Cr4V2O13 (Fmmm)

The starting structure is that of V6O13 (Fmmm), with the V on one of its sites replaced by Cr.

VASP relaxed the atoms and the lattice in PBE+U, with PBE PAW potentials (O, V_pv, Cr_pv), a 520 eV cutoff, Gaussian smearing of 0.05 eV, U = 3.25 eV on V d, U = 3.7 eV on Cr d and 6×6×6 k-points along the computed cell's own vectors. r2SCAN was run once at that geometry, with no U, from the same starting spins. Its potential for Cr has the 3p shell in the core. The spins are collinear and spin–orbit coupling is left out, so no moment has an orbital part. An atom's moment is the part within a sphere round it, so the atoms' moments needn't add up to the cell's. In a test, such moments on V to Ni lay typically 0.2 to 0.4 μB from measured ordered moments. In a test, a search of spin orders like the one below ended with antiparallel spins for three in four known antiferromagnets, and with parallel ones for seven in eight ferromagnets.

Computing times, on virtual CPUs of a shared server
Method | k-points | Work | Runs | Total CPU time
PBE+U (VASP) | 6×6×6 | 1 cell of 19 atoms, relaxed | 6 | 7.3 h
r2SCAN (VASP) | 6×6×6 | 1 cell of 19 atoms, fixed geometry | 1 | 96 min
A total includes any relaxation, mostly from another method's geometry, and further runs for band edges, spin states, other properties or references, whose cells and meshes can differ.

A machine-learned potential finds that the relaxed structure, once disturbed, distorts and gains about 45 meV per atom or more. In a metal, r2SCAN tends to overstate moments. The PBE+U formation energy is against the pure elements, each relaxed by the same method but with no U on V or Cr. It includes the fitted corrections of Wang et al. (2021) that the Materials Project uses: −0.687 eV for each O, −1.700 eV for each V and −1.999 eV for each Cr. In a test on known compounds, such values lay typically 0.05 eV per atom from measured enthalpies, and over 0.18 in one case of ten. It doesn't show whether the crystal is stable against other compounds.

The crystal is orthorhombic, Fmmm (No. 69), with a = 3.860 Å, b = 11.946 Å, c = 19.208 Å. These and the sites are of the conventional cell, and the computed one has 19 atoms.

Element | Site | Position | Spin moment in PBE+U (μB) | Spin moment in r2SCAN (μB)
O | 16m | 0, 0.1548, 0.0954 | −0.25 | −0.15
O | 8h | 0, 0.3195, 0 | −0.06 | −0.02
O | 16m | 0, 0.1759, 0.2968 | −0.10 | −0.05
O | 8i | 0, 0, 0.2001 | −0.40 | −0.35
O | 4a | 0, 0, 0 | −0.15 | −0.14
V | 8h | 0, 0.1520, 0 | 0.43 | 0.39
Cr | 16m | 0, 0.1499, 0.1893 | 2.43 | 2.21

Property | Method and value
Net spin moment of the 19-atom cell | PBE+U gives 8.00 μB, r2SCAN gives 8.00 μB
Formation energy | PBE+U gives −1.981 eV/atom
Volume | PBE+U gives 11.65 Å³ per atom

In PBE+U the state given has antiparallel spins that don't cancel, and no gap or one of under 0.1 eV. Its spins started with sizes of 3 μB on V and 4 μB on Cr. The crystal was first relaxed from a start with parallel spins, and two other patterns of signs were then tried at that geometry. The first state is the one given. The nearest other had antiparallel spins that cancel, and lay 86 meV per atom of Cr or V above it. An order that wasn't tried may lie lower. The relaxation kept the symmetry of the atoms and their starting spins. Any distortions of under 0.02 Å were then averaged out.